Relaxed structures: In6WO12

In In6WO12, every W atom was replaced by Cr, Mo or Te. Each began in the structure of In6WO12, and the atoms and the lattice relaxed within its symmetry.

In6WO12 (R-3), relaxed in PBEsol (Quantum ESPRESSO):
{"group": "R-3", "cell": {"a": 9.524, "c": 8.953}, "sites": [["In", "18f", 0.0337, 0.2498, 0.6444], ["O", "18f", 0.0166, 0.1763, 0.8812], ["O", "18f", 0.0197, 0.2189, 0.3949], ["W", "3a", 0, 0, 0]]}

In6WO12 (R-3), relaxed in PBEsol+U (VASP):
{"group": "R-3", "cell": {"a": 9.529, "c": 8.959}, "sites": [["In", "18f", 0.0333, 0.2496, 0.6441], ["O", "18f", 0.0164, 0.1768, 0.881], ["O", "18f", 0.0195, 0.2187, 0.3947], ["W", "3a", 0, 0, 0]]}

In6WO12 (R-3), relaxed in SCAN (VASP):
{"group": "R-3", "cell": {"a": 9.518, "c": 8.945}, "sites": [["In", "18f", 0.0328, 0.2489, 0.6438], ["O", "18f", 0.0159, 0.1762, 0.8812], ["O", "18f", 0.0192, 0.2186, 0.3944], ["W", "3a", 0, 0, 0]]}

In6CrO12 (R-3), unstable to distortion according to a learned potential, relaxed in PBEsol+U (VASP):
{"group": "R-3", "cell": {"a": 9.383, "c": 8.936}, "sites": [["Cr", "3a", 0, 0, 0], ["In", "18f", 0.041, 0.2551, 0.6489], ["O", "18f", 0.0237, 0.2219, 0.3976], ["O", "18f", 0.0263, 0.1761, 0.8862]]}

In6CrO12 (R-3), unstable to distortion according to a learned potential, relaxed in SCAN (VASP):
{"group": "R-3", "cell": {"a": 9.375, "c": 8.927}, "sites": [["Cr", "3a", 0, 0, 0], ["In", "18f", 0.0406, 0.2548, 0.6495], ["O", "18f", 0.0232, 0.2216, 0.3972], ["O", "18f", 0.0262, 0.1762, 0.8862]]}

In6MoO12 (R-3), relaxed in PBEsol+U (VASP):
{"group": "R-3", "cell": {"a": 9.52, "c": 8.962}, "sites": [["In", "18f", 0.034, 0.2501, 0.6444], ["Mo", "3a", 0, 0, 0], ["O", "18f", 0.0176, 0.1775, 0.8813], ["O", "18f", 0.0199, 0.2189, 0.3949]]}

In6MoO12 (R-3), relaxed in SCAN (VASP):
{"group": "R-3", "cell": {"a": 9.513, "c": 8.941}, "sites": [["In", "18f", 0.0331, 0.2493, 0.6439], ["Mo", "3a", 0, 0, 0], ["O", "18f", 0.0161, 0.1763, 0.8812], ["O", "18f", 0.0193, 0.2186, 0.3943]]}

In6TeO12 (R-3), relaxed in PBEsol+U (VASP):
{"group": "R-3", "cell": {"a": 9.485, "c": 9.042}, "sites": [["In", "18f", 0.0371, 0.2517, 0.6446], ["O", "18f", 0.023, 0.2212, 0.3968], ["O", "18f", 0.0305, 0.1866, 0.8843], ["Te", "3a", 0, 0, 0]]}

In6TeO12 (R-3), relaxed in SCAN (VASP):
{"group": "R-3", "cell": {"a": 9.478, "c": 9.018}, "sites": [["In", "18f", 0.0361, 0.2499, 0.6449], ["O", "18f", 0.0224, 0.2211, 0.3963], ["O", "18f", 0.0272, 0.1842, 0.8843], ["Te", "3a", 0, 0, 0]]}
